Relaxed structures: Ru3GeSi2

In Ru3GeSi2, every Ru atom was replaced by Mo, Pd or W. Each began in the structure of Ru3GeSi2, and the atoms and the lattice relaxed within its symmetry.

Mo3GeSi2 (P4/mmm), unstable to distortion according to a learned potential, relaxed in PBEsol:
{"group": "P4/mmm", "cell": {"a": 3.042, "c": 9.149}, "sites": [["Ge", "1c", 0.5, 0.5, 0], ["Mo", "1b", 0, 0, 0.5], ["Mo", "2g", 0, 0, 0.1754], ["Si", "2h", 0.5, 0.5, 0.338]]}

Pd3GeSi2 (P4/mmm), relaxed in PBEsol:
{"group": "P4/mmm", "cell": {"a": 2.973, "c": 9.876}, "sites": [["Ge", "1c", 0.5, 0.5, 0], ["Pd", "1b", 0, 0, 0.5], ["Pd", "2g", 0, 0, 0.2023], ["Si", "2h", 0.5, 0.5, 0.34]]}

W3GeSi2 (P4/mmm), unstable to distortion according to a learned potential, relaxed in PBEsol:
{"group": "P4/mmm", "cell": {"a": 3.056, "c": 9.17}, "sites": [["Ge", "1c", 0.5, 0.5, 0], ["Si", "2h", 0.5, 0.5, 0.3378], ["W", "1b", 0, 0, 0.5], ["W", "2g", 0, 0, 0.176]]}

Mo3GeSi2 (P4/mmm), held on the lattice of Ru3GeSi2, relaxed in r2SCAN:
{"group": "P4/mmm", "cell": {"a": 2.942, "c": 8.863}, "sites": [["Ge", "1c", 0.5, 0.5, 0], ["Mo", "1b", 0, 0, 0.5], ["Mo", "2g", 0, 0, 0.1741], ["Si", "2h", 0.5, 0.5, 0.3384]]}

Mo3GeSi2 (P4/mmm), held on the lattice of Ru3GeSi2, relaxed in PBEsol:
{"group": "P4/mmm", "cell": {"a": 2.937, "c": 8.842}, "sites": [["Ge", "1c", 0.5, 0.5, 0], ["Mo", "1b", 0, 0, 0.5], ["Mo", "2g", 0, 0, 0.1736], ["Si", "2h", 0.5, 0.5, 0.3377]]}
